Relaxed structures: Ti3Al

In Ti3Al, one Al atom in 6 was replaced by Si, Fe or Zn. All runs used one cell of 24 atoms, in which the atoms and the lattice relaxed.

Si substituting for Al in Ti3Al (P63/mmc), 1 in 6, relaxed in PBEsol (GPAW):
{"group": "R32", "cell": {"a": 9.814, "c": 13.752}, "sites": [["Al", "6c", 0, 0, 0.1667], ["Al", "9d", 0, 0.3324, 0], ["Si", "3b", 0, 0, 0.5], ["Ti", "9d", 0, 0.8359, 0], ["Ti", "9e", 0, 0.4973, 0.5], ["Ti", "18f", 0.0012, 0.8388, 0.3348], ["Ti", "18f", 0.0036, 0.4987, 0.1668]]}

Fe substituting for Al in Ti3Al (P63/mmc), 1 in 6, spin-polarized, relaxed in PBEsol (GPAW):
{"group": "R32", "cell": {"a": 9.804, "c": 13.805}, "sites": [["Al", "6c", 0, 0, 0.1657], ["Al", "9d", 0, 0.3326, 0], ["Fe", "3b", 0, 0, 0.5], ["Ti", "9d", 0, 0.8342, 0], ["Ti", "9e", 0, 0.4966, 0.5], ["Ti", "18f", 0.0005, 0.8385, 0.334], ["Ti", "18f", 0.0038, 0.4984, 0.1664]]}

Zn substituting for Al in Ti3Al (P63/mmc), 1 in 6, relaxed in PBEsol (GPAW):
{"group": "R32", "cell": {"a": 9.825, "c": 13.828}, "sites": [["Al", "6c", 0, 0, 0.1665], ["Al", "9d", 0, 0.3338, 0], ["Ti", "9d", 0, 0.8354, 0], ["Ti", "9e", 0, 0.4966, 0.5], ["Ti", "18f", 0.0002, 0.8362, 0.6672], ["Ti", "18f", 0.0004, 0.497, 0.1667], ["Zn", "3b", 0, 0, 0.5]]}
